Relaxed structures: Zr4Ta4AgAu3

In Zr4Ta4AgAu3, every Ag atom was replaced by Cu, Zn or Hg. Each began in the structure of Zr4Ta4AgAu3, and the atoms and the lattice relaxed within its symmetry.

Zr4Ta4AgAu3 (I4mm), relaxed in SOGGA (VASP):
{"group": "I4mm", "cell": {"a": 4.84, "c": 18.951}, "sites": [["Ag", "2a", 0, 0, 0.7878], ["Au", "2a", 0, 0, 0.2919], ["Au", "4b", 0, 0.5, 0.2092], ["Ta", "2a", 0, 0, 0.4623], ["Ta", "2a", 0, 0, 0.9618], ["Ta", "4b", 0, 0.5, 0.038], ["Zr", "2a", 0, 0, 0.1318], ["Zr", "2a", 0, 0, 0.6294], ["Zr", "4b", 0, 0.5, 0.3703]]}

Zr4Ta4AgAu3 (I4mm), relaxed in r2SCAN+D3(BJ)-ATM (our DFT code):
{"group": "I4mm", "cell": {"a": 4.89, "c": 19.082}, "sites": [["Ag", "2a", 0, 0, 0.7881], ["Au", "2a", 0, 0, 0.2929], ["Au", "4b", 0, 0.5, 0.2084], ["Ta", "2a", 0, 0, 0.463], ["Ta", "2a", 0, 0, 0.9621], ["Ta", "4b", 0, 0.5, 0.0375], ["Zr", "2a", 0, 0, 0.1316], ["Zr", "2a", 0, 0, 0.6288], ["Zr", "4b", 0, 0.5, 0.3708]]}

Zr4Ta4CuAu3 (I4mm), relaxed in PBEsol (our DFT code):
{"group": "I4mm", "cell": {"a": 4.827, "c": 18.853}, "sites": [["Au", "2a", 0, 0, 0.2918], ["Au", "4b", 0, 0.5, 0.2115], ["Cu", "2a", 0, 0, 0.7888], ["Ta", "2a", 0, 0, 0.4618], ["Ta", "2a", 0, 0, 0.9603], ["Ta", "4b", 0, 0.5, 0.0377], ["Zr", "2a", 0, 0, 0.1314], ["Zr", "2a", 0, 0, 0.6311], ["Zr", "4b", 0, 0.5, 0.3681]]}

Zr4Ta4CuAu3 (I4mm), relaxed in SOGGA (VASP):
{"group": "I4mm", "cell": {"a": 4.81, "c": 18.84}, "sites": [["Au", "2a", 0, 0, 0.2914], ["Au", "4b", 0, 0.5, 0.2119], ["Cu", "2a", 0, 0, 0.7882], ["Ta", "2a", 0, 0, 0.4615], ["Ta", "2a", 0, 0, 0.9602], ["Ta", "4b", 0, 0.5, 0.038], ["Zr", "2a", 0, 0, 0.1317], ["Zr", "2a", 0, 0, 0.6314], ["Zr", "4b", 0, 0.5, 0.3679]]}

Zr4Ta4CuAu3 (I4mm), relaxed in r2SCAN+D3(BJ)-ATM (our DFT code):
{"group": "I4mm", "cell": {"a": 4.859, "c": 18.936}, "sites": [["Au", "2a", 0, 0, 0.2921], ["Au", "4b", 0, 0.5, 0.2113], ["Cu", "2a", 0, 0, 0.7891], ["Ta", "2a", 0, 0, 0.4621], ["Ta", "2a", 0, 0, 0.9604], ["Ta", "4b", 0, 0.5, 0.0375], ["Zr", "2a", 0, 0, 0.1315], ["Zr", "2a", 0, 0, 0.6311], ["Zr", "4b", 0, 0.5, 0.3681]]}

Zr4Ta4CuAu3 (I4mm), relaxed in HSE06 (our DFT code):
{"group": "I4mm", "cell": {"a": 4.897, "c": 18.853}, "sites": [["Au", "2a", 0, 0, 0.2922], ["Au", "4b", 0, 0.5, 0.2107], ["Cu", "2a", 0, 0, 0.7889], ["Ta", "2a", 0, 0, 0.4632], ["Ta", "2a", 0, 0, 0.9613], ["Ta", "4b", 0, 0.5, 0.0367], ["Zr", "2a", 0, 0, 0.1317], ["Zr", "2a", 0, 0, 0.6305], ["Zr", "4b", 0, 0.5, 0.3688]]}

Zr4Ta4ZnAu3 (I4mm), relaxed in PBEsol (our DFT code):
{"group": "I4mm", "cell": {"a": 4.829, "c": 19.022}, "sites": [["Au", "2a", 0, 0, 0.2929], ["Au", "4b", 0, 0.5, 0.2116], ["Ta", "2a", 0, 0, 0.4622], ["Ta", "2a", 0, 0, 0.9594], ["Ta", "4b", 0, 0.5, 0.038], ["Zn", "2a", 0, 0, 0.7854], ["Zr", "2a", 0, 0, 0.1316], ["Zr", "2a", 0, 0, 0.6287], ["Zr", "4b", 0, 0.5, 0.3703]]}

Zr4Ta4ZnAu3 (I4mm), relaxed in SOGGA (VASP):
{"group": "I4mm", "cell": {"a": 4.813, "c": 18.999}, "sites": [["Au", "2a", 0, 0, 0.2924], ["Au", "4b", 0, 0.5, 0.2118], ["Ta", "2a", 0, 0, 0.4619], ["Ta", "2a", 0, 0, 0.9594], ["Ta", "4b", 0, 0.5, 0.0383], ["Zn", "2a", 0, 0, 0.7852], ["Zr", "2a", 0, 0, 0.1318], ["Zr", "2a", 0, 0, 0.629], ["Zr", "4b", 0, 0.5, 0.37]]}

Zr4Ta4ZnAu3 (I4mm), relaxed in r2SCAN+D3(BJ)-ATM (our DFT code):
{"group": "I4mm", "cell": {"a": 4.858, "c": 19.13}, "sites": [["Au", "2a", 0, 0, 0.2933], ["Au", "4b", 0, 0.5, 0.2113], ["Ta", "2a", 0, 0, 0.4624], ["Ta", "2a", 0, 0, 0.9594], ["Ta", "4b", 0, 0.5, 0.0379], ["Zn", "2a", 0, 0, 0.7855], ["Zr", "2a", 0, 0, 0.1316], ["Zr", "2a", 0, 0, 0.6288], ["Zr", "4b", 0, 0.5, 0.3703]]}

Zr4Ta4ZnAu3 (I4mm), relaxed in HSE06 (our DFT code):
{"group": "I4mm", "cell": {"a": 4.873, "c": 19.198}, "sites": [["Au", "2a", 0, 0, 0.2931], ["Au", "4b", 0, 0.5, 0.2111], ["Ta", "2a", 0, 0, 0.4627], ["Ta", "2a", 0, 0, 0.9596], ["Ta", "4b", 0, 0.5, 0.0377], ["Zn", "2a", 0, 0, 0.7853], ["Zr", "2a", 0, 0, 0.1315], ["Zr", "2a", 0, 0, 0.6282], ["Zr", "4b", 0, 0.5, 0.3709]]}

Zr4Ta4HgAu3 (I4mm), relaxed in PBEsol (our DFT code):
{"group": "I4mm", "cell": {"a": 4.87, "c": 19.133}, "sites": [["Au", "2a", 0, 0, 0.2931], ["Au", "4b", 0, 0.5, 0.2074], ["Hg", "2a", 0, 0, 0.7881], ["Ta", "2a", 0, 0, 0.4629], ["Ta", "2a", 0, 0, 0.9617], ["Ta", "4b", 0, 0.5, 0.038], ["Zr", "2a", 0, 0, 0.1307], ["Zr", "2a", 0, 0, 0.6279], ["Zr", "4b", 0, 0.5, 0.3725]]}

Zr4Ta4HgAu3 (I4mm), relaxed in SOGGA (VASP):
{"group": "I4mm", "cell": {"a": 4.856, "c": 19.096}, "sites": [["Au", "2a", 0, 0, 0.2925], ["Au", "4b", 0, 0.5, 0.2077], ["Hg", "2a", 0, 0, 0.788], ["Ta", "2a", 0, 0, 0.4626], ["Ta", "2a", 0, 0, 0.9616], ["Ta", "4b", 0, 0.5, 0.0382], ["Zr", "2a", 0, 0, 0.1309], ["Zr", "2a", 0, 0, 0.6282], ["Zr", "4b", 0, 0.5, 0.3722]]}

Zr4Ta4HgAu3 (I4mm), relaxed in r2SCAN+D3(BJ)-ATM (our DFT code):
{"group": "I4mm", "cell": {"a": 4.906, "c": 19.215}, "sites": [["Au", "2a", 0, 0, 0.2937], ["Au", "4b", 0, 0.5, 0.207], ["Hg", "2a", 0, 0, 0.7881], ["Ta", "2a", 0, 0, 0.4633], ["Ta", "2a", 0, 0, 0.9618], ["Ta", "4b", 0, 0.5, 0.0377], ["Zr", "2a", 0, 0, 0.1308], ["Zr", "2a", 0, 0, 0.6279], ["Zr", "4b", 0, 0.5, 0.3724]]}

Zr4Ta4HgAu3 (I4mm), relaxed in HSE06 (our DFT code):
{"group": "I4mm", "cell": {"a": 4.92, "c": 19.235}, "sites": [["Au", "2a", 0, 0, 0.2935], ["Au", "4b", 0, 0.5, 0.2072], ["Hg", "2a", 0, 0, 0.7879], ["Ta", "2a", 0, 0, 0.4639], ["Ta", "2a", 0, 0, 0.9618], ["Ta", "4b", 0, 0.5, 0.0373], ["Zr", "2a", 0, 0, 0.1306], ["Zr", "2a", 0, 0, 0.6276], ["Zr", "4b", 0, 0.5, 0.3727]]}
